Monoclinic Sn3PtS2Se6 from first principles

Sn3PtS2Se6 was built from Hf3PtS2Se6 (P2/m; itself made from HfSe2 by substitution) by replacing Hf by Sn.

We optimised the atoms and lattice with plane-wave HSE06+D3 in VASP, keeping the symmetry. For comparison we relaxed it with r2SCAN+D3(BJ) (VASP) and the machine-learned potential MACE-MPA-0+D3(BJ).

Computing times, on virtual CPUs of a shared Intel Xeon server
Method | k-points | One run
HSE06+D3 (VASP) | 3×5×2 | 14 min on 16 CPUs
r2SCAN+D3(BJ) (VASP) | 5×9×3 | 3 min on 4 CPUs
mBJ (VASP) | 5×9×3 | 24 min on 4 CPUs
TASK (VASP) | 5×9×3 | 3 min on 4 CPUs
r2SCANh (VASP) | 3×5×2 | 4.5 min on 16 CPUs
MACE-MPA-0+D3(BJ) | n/a | under 1 s on 1 CPU
One run is the wall time to compute the 12-atom cell from scratch, at fixed geometry with those k-points, plus any analysis of its bands, orbitals and charges, which differs between methods. Semilocal runs correct the energies, forces and stresses of HSE06+D3 (VASP) for a coarse k-mesh, and a single run's time leaves them out.

Spin-orbit coupling is left out of the properties listed below, though the crystal holds Pt. The formation energy's elemental references include the S8 molecule. HSE06+D3 (VASP): In tests on layered crystals, this functional mostly had a layer's own lattice within 1%, but put the layers 2 to 3% too far apart. The HSE06+D3 k-mesh is coarse, which can put its gap about 0.05 eV off.

The crystal is monoclinic, P2/m (No. 10), with a = 6.459 Å, b = 3.729 Å, c = 12.246 Å, β = 91.1°. Its sites are S 2m (0.357, 0, 0.0986); Se 2n (0.162, 1/2, 0.3695), 2n (0.818, 1/2, 0.1225), 2m (0.338, 0, 0.6293); Sn 1a (0, 0, 0), 1c (0, 0, 1/2), 1h (1/2, 1/2, 1/2); Pt 1e (1/2, 1/2, 0).

At 0 K, MACE-MPA-0+D3(BJ) finds no imaginary vibration in a supercell of 48 atoms.

Property | Method and value
Band gap (eV) | HSE06+D3 gives 1.19, r2SCAN+D3(BJ) gives 0.68
Formation energy (eV/atom) | r2SCAN+D3(BJ) gives −0.450, MACE-MPA-0+D3(BJ) gives −0.406
Volume per atom (Å³) | HSE06+D3 gives 24.58, r2SCAN+D3(BJ) gives 24.34, MACE-MPA-0+D3(BJ) gives 23.76
Bulk modulus (GPa) | MACE-MPA-0+D3(BJ) gives 40
Harmonic-mean electron mass (m_e) | r2SCAN+D3(BJ) gives 0.455

In HSE06+D3 the gap is indirect; the valence edge is mainly Se p. Rev-vdW-DF2 in the program VASP disagrees on the band gap, giving 0.25 eV.